Relaxed structures: LaNbO4

The amount of Ce in LaNbO4 was varied, by putting it in place of one La atom in cells of 60 and 24 atoms. In each cell the atoms and the lattice relaxed.

LaNbO4 (I41/a), relaxed in PBEsol:
{"group": "I4_1/a", "origin": 2, "cell": {"a": 5.37, "c": 11.498}, "sites": [["La", "4a", 0, 0.25, 0.125], ["Nb", "4b", 0, 0.25, 0.625], ["O", "16f", 0.1641, 0.4931, 0.7121]]}

LaNbO4 (I41/a), relaxed in PBE0-1/3:
{"group": "I4_1/a", "origin": 2, "cell": {"a": 5.383, "c": 11.595}, "sites": [["La", "4a", 0, 0.25, 0.125], ["Nb", "4b", 0, 0.25, 0.625], ["O", "16f", 0.1588, 0.4934, 0.7101]]}

Ce substituting for La in LaNbO4 (I41/a), 10% Ce, spin-polarized, relaxed in PBEsol:
{"group": "I-4", "cell": {"a": 11.997, "c": 11.48}, "sites": [["Ce", "2a", 0, 0, 0], ["La", "2d", 0, 0.5, 0.75], ["La", "8g", 0.0999, 0.7, 0.4999], ["La", "8g", 0.1001, 0.1995, 0.2496], ["Nb", "2b", 0, 0, 0.5], ["Nb", "2c", 0, 0.5, 0.25], ["Nb", "8g", 0.0997, 0.1995, 0.7508], ["Nb", "8g", 0.1, 0.7006, 0.0008], ["O", "8g", 0.0139, 0.3639, 0.913], ["O", "8g", 0.0141, 0.8659, 0.8382], ["O", "8g", 0.0346, 0.3138, 0.6639], ["O", "8g", 0.035, 0.8165, 0.086], ["O", "8g", 0.0633, 0.3851, 0.1625], ["O", "8g", 0.0644, 0.8857, 0.5873], ["O", "8g", 0.0855, 0.3359, 0.4125], ["O", "8g", 0.0856, 0.8356, 0.3368], ["O", "8g", 0.2143, 0.7636, 0.9125], ["O", "8g", 0.2144, 0.2634, 0.8381]]}

Ce substituting for La in LaNbO4 (I41/a), 10% Ce, spin-polarized, relaxed in r2SCAN:
{"group": "I-4", "cell": {"a": 12.08, "c": 11.611}, "sites": [["Ce", "2a", 0, 0, 0], ["La", "2d", 0, 0.5, 0.75], ["La", "8g", 0.0999, 0.7, 0.4999], ["La", "8g", 0.1001, 0.1996, 0.2497], ["Nb", "2b", 0, 0, 0.5], ["Nb", "2c", 0, 0.5, 0.25], ["Nb", "8g", 0.0998, 0.1996, 0.7506], ["Nb", "8g", 0.1, 0.7005, 0.0004], ["O", "8g", 0.0128, 0.3648, 0.9141], ["O", "8g", 0.013, 0.8661, 0.8367], ["O", "8g", 0.0342, 0.3127, 0.6648], ["O", "8g", 0.0344, 0.8146, 0.085], ["O", "8g", 0.0644, 0.3865, 0.1638], ["O", "8g", 0.0651, 0.8869, 0.586], ["O", "8g", 0.0868, 0.8349, 0.3357], ["O", "8g", 0.0869, 0.3351, 0.4138], ["O", "8g", 0.2131, 0.2644, 0.8367], ["O", "8g", 0.2131, 0.7645, 0.9137]]}

Ce substituting for La in LaNbO4 (I41/a), 10% Ce, spin-polarized, relaxed in HSE06:
{"group": "I-4", "cell": {"a": 12.053, "c": 11.622}, "sites": [["Ce", "2a", 0, 0, 0], ["La", "2d", 0, 0.5, 0.75], ["La", "8g", 0.0999, 0.7, 0.4999], ["La", "8g", 0.1001, 0.1997, 0.2497], ["Nb", "2b", 0, 0, 0.5], ["Nb", "2c", 0, 0.5, 0.25], ["Nb", "8g", 0.0998, 0.1997, 0.7506], ["Nb", "8g", 0.0999, 0.7005, 0.0003], ["O", "8g", 0.012, 0.3657, 0.915], ["O", "8g", 0.0122, 0.8668, 0.8357], ["O", "8g", 0.0335, 0.3118, 0.6657], ["O", "8g", 0.0337, 0.8135, 0.0843], ["O", "8g", 0.0655, 0.3875, 0.1648], ["O", "8g", 0.066, 0.8877, 0.5851], ["O", "8g", 0.0877, 0.8341, 0.3347], ["O", "8g", 0.0879, 0.3343, 0.4148], ["O", "8g", 0.2123, 0.2654, 0.8356], ["O", "8g", 0.2123, 0.7656, 0.9148]]}

Ce substituting for La in LaNbO4 (I41/a), 25% Ce, spin-polarized, relaxed in PBEsol:
24
Lattice="-2.6797 2.6786 5.7267 -2.6797 2.6786 -5.7267 -5.3616 -5.3595 0" pbc="T T T"
Nb -5.356 0.002 -5.725
O -6.652 -0.896 -4.722
O -4.043 0.869 -4.721
Ce -2.68 -0.001 -2.862
Nb -5.36 2.678 -2.861
O -6.249 -1.389 -1.855
O -4.461 1.366 -1.879
O -8.937 -1.389 -1.008
O -3.547 -1.364 -1
O -7.145 1.385 -1.008
O -1.814 1.363 -1
La -5.353 0.004 0
La -0.007 -0.005 0
Nb -2.684 2.676 0.001
O -6.749 -1.786 1.005
O -3.997 1.808 1.005
O -9.357 -0.899 1.879
O -3.969 -0.894 1.853
O -6.724 0.895 1.879
O -1.391 0.892 1.853
La -5.361 -2.68 2.863
Nb -8.041 -0.002 2.858
O -3.579 1.311 3.847
O -7.153 -1.293 3.872

Ce substituting for La in LaNbO4 (I41/a), 25% Ce, spin-polarized, relaxed in r2SCAN:
24
Lattice="-2.6984 2.6944 5.796 -2.6984 2.6944 -5.796 -5.4049 -5.397 0" pbc="T T T"
Nb -5.398 -0.001 -5.791
O -6.707 -0.886 -4.793
O -4.075 0.86 -4.794
Ce -2.7 -0.002 -2.896
O -6.275 -1.397 -1.894
O -4.519 1.373 -1.917
O -8.98 -1.399 -1.002
O -3.559 -1.376 -0.996
O -7.222 1.386 -1.002
O -1.842 1.372 -0.996
La -5.396 0.001 -0.001
La -0.005 -0.005 -0.001
Nb -2.701 2.691 0.005
O -6.797 -1.821 1.003
O -4.024 1.831 1.002
O -9.426 -0.889 1.914
O -4.005 -0.883 1.89
O -6.776 0.877 1.914
O -1.396 0.879 1.89
La -5.403 -2.701 2.898
Nb -8.101 -0.006 2.893
Nb -2.7 -0.002 2.893
O -7.229 -1.31 3.902
O -3.581 1.317 3.879

Ce substituting for La in LaNbO4 (I41/a), 25% Ce, spin-polarized, relaxed in PBE0-1/3:
24
Lattice="-2.6872 2.6828 5.783 -2.6872 2.6828 -5.783 -5.3831 -5.3744 0" pbc="T T T"
Nb -5.375 -0.001 -5.777
O -6.682 -0.869 -4.794
O -4.059 0.847 -4.792
Ce -2.689 -0.002 -2.89
O -6.236 -1.389 -1.902
O -4.514 1.368 -1.919
O -8.93 -1.392 -0.989
O -3.534 -1.372 -0.984
O -7.206 1.378 -0.989
O -1.845 1.367 -0.984
La -5.375 -0.001 -0.001
La -0.004 -0.004 -0.001
Nb -2.691 2.679 0.006
O -6.767 -1.827 0.989
O -4.007 1.832 0.991
O -9.386 -0.872 1.915
O -3.991 -0.867 1.897
O -6.75 0.859 1.915
O -1.388 0.862 1.897
La -5.381 -2.689 2.892
Nb -8.068 -0.007 2.885
Nb -2.689 -0.002 2.886
O -7.213 -1.307 3.881
O -3.552 1.31 3.864

Ce substituting for La in LaNbO4 (I41/a), 25% Ce, spin-polarized, relaxed in HSE06:
24
Lattice="-2.6927 2.6896 5.8023 -2.6927 2.6896 -5.8023 -5.3915 -5.3854 0" pbc="T T T"
Nb -5.385 0 -5.798
O -6.698 -0.866 -4.812
O -4.063 0.846 -4.81
Ce -2.694 -0.002 -2.9
O -6.246 -1.386 -1.909
O -4.524 1.368 -1.927
O -8.945 -1.388 -0.991
O -3.539 -1.37 -0.986
O -7.221 1.379 -0.991
O -1.85 1.367 -0.986
La -5.384 0.001 -0.001
La -0.004 -0.004 -0.001
Nb -2.696 2.686 0.004
O -6.774 -1.833 0.991
O -4.019 1.84 0.992
O -9.407 -0.869 1.924
O -4.002 -0.865 1.905
O -6.758 0.86 1.924
O -1.386 0.862 1.905
La -5.39 -2.694 2.901
Nb -8.083 -0.005 2.897
Nb -2.694 -0.002 2.897
O -7.227 -1.313 3.893
O -3.557 1.318 3.876
